Relaxed structures: SmCoGa5

In SmCoGa5, one Ga atom in 20 (3-fold site) was replaced by Al or Sn. All runs used one cell of 28 atoms, in which the atoms and the lattice relaxed.

SmCoGa5 (P4/mmm), spin-polarized, not the ground state, relaxed in PBEsol (our DFT code):
{"group": "P4/mmm", "cell": {"a": 4.191, "c": 6.776}, "sites": [["Co", "1b", 0, 0, 0.5], ["Ga", "1c", 0.5, 0.5, 0], ["Ga", "4i", 0, 0.5, 0.3111], ["Sm", "1a", 0, 0, 0]]}

SmCoGa5 (P4/mmm), spin-polarized, not the ground state, relaxed in BEEF-vdW (VASP):
{"group": "P4/mmm", "cell": {"a": 4.303, "c": 6.959}, "sites": [["Co", "1b", 0, 0, 0.5], ["Ga", "1c", 0.5, 0.5, 0], ["Ga", "4i", 0, 0.5, 0.313], ["Sm", "1a", 0, 0, 0]]}

SmCoGa5 (P4/mmm), spin-polarized, not the ground state, relaxed in HSE06 (our DFT code):
{"group": "P4/mmm", "cell": {"a": 4.222, "c": 6.845}, "sites": [["Co", "1b", 0, 0, 0.5], ["Ga", "1c", 0.5, 0.5, 0], ["Ga", "4i", 0, 0.5, 0.3142], ["Sm", "1a", 0, 0, 0]]}

Sn substituting for Ga (3-fold site) in SmCoGa5 (P4/mmm), 1 in 20, spin-polarized, not the ground state, relaxed in PBEsol (our DFT code):
28
Lattice="0 8.4489 0 -8.3954 0 0 4.1977 4.2244 6.8157" pbc="T T T"
Sm -4.198 0.005 0.007
Sm -4.198 4.22 0.007
Ga -4.198 2.112 2.118
Sn 0 2.112 2.1
Ga -6.279 4.302 2.127
Ga -2.116 4.302 2.127
Ga -4.198 6.337 2.129
Ga 0 6.337 2.134
Ga -6.279 8.371 2.127
Ga -2.116 8.371 2.127
Co -4.198 4.228 3.409
Co 0 4.254 3.443
Co -4.198 8.445 3.409
Co 0 8.419 3.443
Ga -2.103 4.222 4.695
Ga 2.103 4.222 4.695
Ga -4.198 6.337 4.696
Ga 0 6.337 4.705
Ga -2.103 8.451 4.695
Ga 2.103 8.451 4.695
Ga -4.198 10.561 4.672
Ga 0 10.561 4.79
Ga -2.077 6.337 6.752
Ga 2.077 6.337 6.752
Sm -4.198 8.475 6.795
Ga -2.093 10.561 6.805
Ga 2.093 10.561 6.805
Sm -4.198 12.648 6.795
